Computed properties of Mn2FeGa (Fm-3m)

The starting structure is a calculated one from the Alexandria database (agm002345130).

How was it computed?
PBEsol: plane-wave DFT (our DFT code), gave the structure
HSE06: hybrid DFT (our DFT code), at the PBEsol geometry
MACE-MPA-0: machine-learned potential, relaxed for itself

Computing times, on virtual CPUs of a shared AMD EPYC server
Method | k-points | One run
PBEsol (our DFT code) | 11×11×11 | 24 s on 1 CPU
r2SCAN (GPAW) | 11×11×11 | not given
HSE06 (our DFT code) | 10×10×10 | 38 s on 8 CPUs
HSE12 (our DFT code) | 10×10×10 | 36 s on 8 CPUs
MACE-MPA-0 | n/a | under 1 s on 1 CPU
PBEsol+DMFT (w2dynamics) | 10×10×10 | not given
One run is the wall time to compute the 4-atom cell from scratch, at fixed geometry with those k-points, plus any analysis of its bands, orbitals and charges, which differs between methods. DMFT's k-points and times are for primitive cells, which can have fewer atoms, and one run covers its bands and all the iterations of its loop.

The formation energy's elemental references include antiferromagnetic fcc Mn. HSE06 tends to make a metal's bands too wide and its moments too large, so a GGA is often nearer to measurement. The density of states is a broadened average over interpolated bands, and can be 20% or more from the value at the Fermi level itself. Bulk Mn2FeGa was computed with parallel spins. At its relaxed geometry under PBEsol, the lower of two antiparallel starts ends within 15 meV per magnetic atom, so the true order is left open.

Where are the atoms?
The crystal is cubic (Fm-3m). Its primitive cell in POSCAR format:
Mn2FeGa
1.0
0 2.8853 2.8853
2.8853 0 2.8853
2.8853 2.8853 0
Mn Fe Ga
2 1 1
Direct
0.25 0.25 0.25
0.75 0.75 0.75
0 0 0
0.5 0.5 0.5

What is known of its stability?
At 0 K, PBEsol finds no imaginary vibration at the zone centre.

What does the calculation predict?
Property | PBEsol | HSE06 | MACE-MPA-0
Formation energy (eV/atom) | −0.012 | n/a | −0.068
Spin moment per atom (μB) | 1.76 | 2.29 | n/a
Volume per atom (Å³) | 12.01 | n/a | 12.58
Bulk modulus (GPa) | 180 | n/a | 136
Density of states at E_F (states/eV per atom) | 0.96 | 0.43 | n/a
Shear modulus (GPa) | 70 | n/a | 64

It has no band gap in PBEsol, and the states at the Fermi level are mainly Mn d and Fe d. It has none in HSE06 or HSE12 either. Dynamical mean-field theory (PBEsol+DMFT in w2dynamics; U = 6.6 eV and J = 0.82 eV on Fe d; U = 6 eV and J = 0.76 eV on Mn d) describes the paramagnet at 600 K. Such results depend on U and J. The paramagnet is a bad metal, in which d electrons of Fe scatter too strongly to form quasiparticles, so it has no mass enhancement. It has unscreened d moments of up to 2.1 μB.

What has been measured?
A sample of this composition has been made, with a cell that fits Pm-3m (quoted by Kundu et al., 2017).